Relaxed structures: CuBSe2

Films of CuBSe2 with (010) faces were cut to different thicknesses. Each has the bulk's composition, and bare surfaces. Indices refer to the conventional cell of the ordered crystal (Pna21). The in-plane lattice was held at the bulk's, and all atoms relaxed.

The (010) surface of CuBSe2 (Pna21), 3.7 Å film, relaxed in HSE06 (VASP):
8
Lattice="5.9809 0 0 0 6.1215 0 0 0 15.0974" pbc="T T F"
Se 2.23 2.208 6.12
Se 4.933 0.533 6.822
B 2.936 0.73 7.138
Cu 0.242 2.572 7.352
Cu 3.233 3.55 7.746
B 5.926 5.392 7.96
Se 1.942 5.588 8.275
Se 5.221 3.913 8.977

The (010) surface of CuBSe2 (Pna21), 3.7 Å film, relaxed in PBEsol (VASP):
8
Lattice="5.9479 0 0 0 6.1045 0 0 0 15.0974" pbc="T T F"
Se 2.181 2.227 6.121
Se 4.932 0.59 6.868
B 2.926 0.763 7.166
Cu 0.245 2.607 7.375
Cu 3.219 3.498 7.722
B 5.9 5.341 7.931
Se 1.958 5.514 8.229
Se 5.155 3.878 8.976

The (010) surface of CuBSe2 (Pna21), 3.7 Å film, relaxed in r2SCAN (VASP):
8
Lattice="5.9906 0 0 0 6.1321 0 0 0 15.0974" pbc="T T F"
Se 2.216 2.234 6.134
Se 4.953 0.564 6.852
B 2.944 0.752 7.152
Cu 0.245 2.586 7.363
Cu 3.241 3.546 7.734
B 5.939 5.38 7.945
Se 1.958 5.568 8.246
Se 5.211 3.898 8.964

The (010) surface of CuBSe2 (Pna21), 7.3 Å film, relaxed in HSE06 (VASP):
16
Lattice="5.9809 0 0 0 6.1215 0 0 0 18.7627" pbc="T T F"
Se 2.42 2.297 6.106
Se 4.955 0.351 6.782
Cu 0.247 2.397 6.934
B 3.035 0.828 7.164
Cu 2.857 3.363 8.23
Se 2.007 5.687 8.327
B 5.871 5.791 8.479
Se 5.27 3.771 8.602
Se 5.27 0.71 10.16
B 5.871 2.731 10.284
Se 2.007 2.627 10.436
Cu 2.857 0.303 10.533
B 3.035 3.888 11.598
Cu 0.247 5.458 11.828
Se 4.955 3.412 11.981
Se 2.42 5.358 12.656

The (010) surface of CuBSe2 (Pna21), 7.3 Å film, relaxed in PBEsol (VASP):
16
Lattice="5.9479 0 0 0 6.1045 0 0 0 18.7627" pbc="T T F"
Se 2.392 2.31 6.087
Se 4.94 0.406 6.822
Cu 0.297 2.386 7.014
B 3.03 0.909 7.257
Cu 2.799 3.248 8.219
Se 2.014 5.64 8.362
B 5.84 5.77 8.508
Se 5.204 3.749 8.571
Se 5.204 0.696 10.192
B 5.84 2.718 10.255
Se 2.014 2.588 10.401
Cu 2.799 0.196 10.544
B 3.03 3.961 11.505
Cu 0.297 5.438 11.749
Se 4.94 3.459 11.941
Se 2.392 5.362 12.675

The (010) surface of CuBSe2 (Pna21), 7.3 Å film, relaxed in r2SCAN (VASP):
16
Lattice="5.9906 0 0 0 6.1321 0 0 0 18.7627" pbc="T T F"
Se 2.406 2.327 6.134
Se 4.97 0.374 6.78
Cu 0.263 2.387 6.986
B 3.049 0.852 7.188
Cu 2.858 3.351 8.252
Se 2.021 5.682 8.334
B 5.878 5.794 8.479
Se 5.26 3.761 8.588
Se 5.26 0.695 10.175
B 5.878 2.728 10.284
Se 2.021 2.616 10.429
Cu 2.858 0.284 10.511
B 3.049 3.918 11.575
Cu 0.263 5.453 11.776
Se 4.97 3.44 11.983
Se 2.406 5.393 12.629

The (010) surface of CuBSe2 (Pna21), 11.0 Å film, relaxed in HSE06 (VASP):
24
Lattice="5.9809 0 0 0 6.1215 0 0 0 22.4281" pbc="T T F"
Se 2.441 2.375 6.097
Se 4.971 0.379 6.77
Cu 0.269 2.426 6.953
B 3.051 0.883 7.128
Cu 2.901 3.427 8.223
Se 2.013 5.713 8.238
B 5.891 5.818 8.465
Se 5.292 3.79 8.638
Se 5.307 0.715 10.158
Cu 2.937 0.497 10.27
B 5.896 2.708 10.308
Se 2.015 2.716 10.404
Se 5.006 3.405 12.024
B 2.905 3.414 12.12
Cu 5.928 5.624 12.158
Se 2.316 5.407 12.27
Se 2.302 2.331 13.791
B 2.901 0.304 13.963
Se 5.003 0.408 14.19
Cu 5.892 2.695 14.206
B 0.06 5.238 15.3
Cu 3.26 3.696 15.475
Se 1.981 5.742 15.658
Se 5.432 3.747 16.331

The (010) surface of CuBSe2 (Pna21), 11.0 Å film, relaxed in PBEsol (VASP):
24
Lattice="5.9479 0 0 0 6.1045 0 0 0 22.4281" pbc="T T F"
Se 2.414 2.374 6.12
Se 4.963 0.417 6.832
Cu 0.325 2.4 7.086
B 3.048 0.929 7.238
Cu 2.842 3.331 8.234
Se 2.02 5.651 8.287
B 5.867 5.787 8.513
Se 5.219 3.758 8.651
Cu 2.93 0.508 10.246
Se 5.265 0.684 10.217
B 5.85 2.68 10.322
Se 2.005 2.684 10.391
Se 4.979 3.421 12.037
B 2.876 3.424 12.106
Se 2.291 5.421 12.211
Cu 5.904 5.596 12.182
Se 2.245 2.347 13.777
B 2.893 0.318 13.915
Se 4.994 0.453 14.141
Cu 5.815 2.773 14.195
B 0.074 5.176 15.19
Cu 3.299 3.705 15.342
Se 1.989 5.688 15.596
Se 5.388 3.731 16.308

The (010) surface of CuBSe2 (Pna21), 11.0 Å film, relaxed in r2SCAN (VASP):
24
Lattice="5.9906 0 0 0 6.1321 0 0 0 22.4281" pbc="T T F"
Se 2.432 2.395 6.124
Se 4.992 0.407 6.781
Cu 0.299 2.42 7.022
B 3.068 0.904 7.161
Cu 2.884 3.422 8.233
Se 2.032 5.713 8.263
B 5.902 5.822 8.476
Se 5.276 3.782 8.631
Se 5.301 0.698 10.184
Cu 2.948 0.501 10.271
B 5.898 2.702 10.313
Se 2.024 2.702 10.393
Se 5.019 3.43 12.036
B 2.903 3.43 12.115
Se 2.306 5.434 12.244
Cu 5.943 5.631 12.157
Se 2.281 2.35 13.797
B 2.906 0.311 13.952
Se 5.027 0.419 14.166
Cu 5.879 2.71 14.195
B 0.073 5.228 15.268
Cu 3.294 3.712 15.406
Se 1.997 5.725 15.647
Se 5.427 3.738 16.304
